Computed properties of Al2Pb (P-3m1)

The starting structure is that of Al (Fm-3m), with 1/3 of the Al replaced by Pb in one ordered arrangement.

r2SCAN: meta-GGA DFT (VASP), gave the structure
PBEsol: plane-wave DFT (Quantum ESPRESSO), relaxed for itself
PET-MAD-S 1.6: machine-learned potential, relaxed for itself
LAK: meta-GGA DFT (VASP), relaxed for itself

Computing times, on virtual CPUs of a shared Intel Xeon server
Method | k-points | One run
r2SCAN (VASP) | 14×14×5 | not given
r2SCAN (GPAW) | 14×14×5 | 2.4 min on 2 CPUs
PBEsol (Quantum ESPRESSO) | 14×14×5 | not given
LAK (VASP) | 14×14×5 | not given
PET-MAD-S 1.6 | n/a | under 1 s on 1 CPU
One run is the wall time to compute the 3-atom cell from scratch, at fixed geometry with those k-points, plus any analysis of its bands, orbitals and charges, which differs between methods.

A machine-learned potential finds that this structure, once disturbed, distorts and gains at least 97 meV per atom. The Fermi velocity is from interpolated bands, which at times puts it 10 to 20% too low. The density of states is a broadened average over interpolated bands, and can be 20% or more from the value at the Fermi level itself.

{"space_group": "P-3m1 (No. 164)", "abc_angstrom": [3.219, 3.219, 7.428], "angles": [90, 90, 120], "sites": [["Al", "2d", 0.6667, 0.3333, 0.3617], ["Pb", "1a", 0, 0, 0]]}

At 0 K, PET-MAD-S 1.6 finds almost no stiffness against one strain. In r2SCAN it is unstable against its elements.

Property | r2SCAN | PBEsol | PET-MAD-S 1.6 | LAK
Formation energy (eV/atom) | 0.316 | 0.238 | 0.307 | 0.418
Volume per atom (Å³) | 22.21 | 21.92 | 21.90 | 23.08
Density of states at E_F (states/eV per atom) | 0.45 | 0.48 | n/a | 0.45
Mean Fermi velocity (10⁵ m/s) | 12.6 | 12.1 | n/a | 12.6

It has no band gap in r2SCAN, and the states at the Fermi level are mainly Pb p, Al p and Al s.